Relaxed structures: ZrSi2N4

One point defect at a time was put into ZrSi2N4: N vacancy (site 8 of 8); Si vacancy (site 3 of 4); Si interstitial. The perfect cell has 28 atoms. Its lattice was held, and the atoms relaxed.

A neutral N vacancy (site 8 of 8) in ZrSi2N4 (Pm), 28-atom cell, spin-polarized, relaxed in PBE:
27
Lattice="0 -6.1738 0 7.8571 0 -0.0002 -3.213 3.0869 7.1784" pbc="T T T"
N 5.795 -3.087 0.429
Si 5.623 -4.629 1.209
Si 5.623 -1.545 1.209
Si 2.449 -4.635 1.576
Si 2.449 -1.538 1.576
N 4.117 -4.658 2.096
N 1.578 -3.087 2.052
N 4.117 -1.515 2.096
N 1.573 0 2.077
N -0.926 -4.644 2.546
N -0.926 -1.53 2.546
Si 0.027 -3.087 2.97
Si 0.008 0 2.976
Zr 4.771 -1.543 4.111
Zr 4.771 1.543 4.111
N 0.283 -3.087 4.704
N 2.87 -1.609 4.723
N 0.225 0 4.696
N 2.87 1.609 4.723
N 5.473 -3.087 5.184
N 5.435 0 5.212
Zr 2.108 0 5.591
Zr 2.085 -3.087 5.765
Si -0.893 -3.087 5.991
Si -0.908 0 6.001
N -0.68 -1.55 6.955
N -0.68 1.55 6.955

A neutral Si interstitial in ZrSi2N4 (Pm), 28-atom cell, relaxed in PBE:
29
Lattice="0 -6.1738 0 7.8571 0 -0.0002 -3.213 3.0869 7.1784" pbc="T T T"
N 5.742 -3.217 0.499
N 5.742 -0.083 0.499
Si 5.727 -4.737 1.321
Si 5.769 -1.65 1.268
Si 2.578 -4.737 1.409
Si 2.588 -1.65 1.404
N 1.769 -3.194 1.977
N 1.769 -0.105 1.977
N 4.202 -1.65 2.12
N 4.162 -4.737 2.171
N -0.673 -4.737 2.313
N -0.702 -1.65 2.354
Si 0.115 -3.192 2.793
Si 0.115 -0.108 2.793
Zr 4.087 -3.154 3.782
Zr 4.087 -0.146 3.782
N 0.194 -3.202 4.504
N 0.194 -0.098 4.504
N 2.924 -1.65 4.674
N 3.088 1.437 4.948
N 5.364 -3.311 5.352
N 5.364 0.011 5.352
Zr 1.881 -3.131 5.705
Zr 1.881 -0.168 5.705
Si -0.897 -3.192 5.815
Si -0.897 -0.108 5.815
Si 4.598 1.437 6.188
N -0.474 -1.65 6.785
N -0.451 1.437 6.799
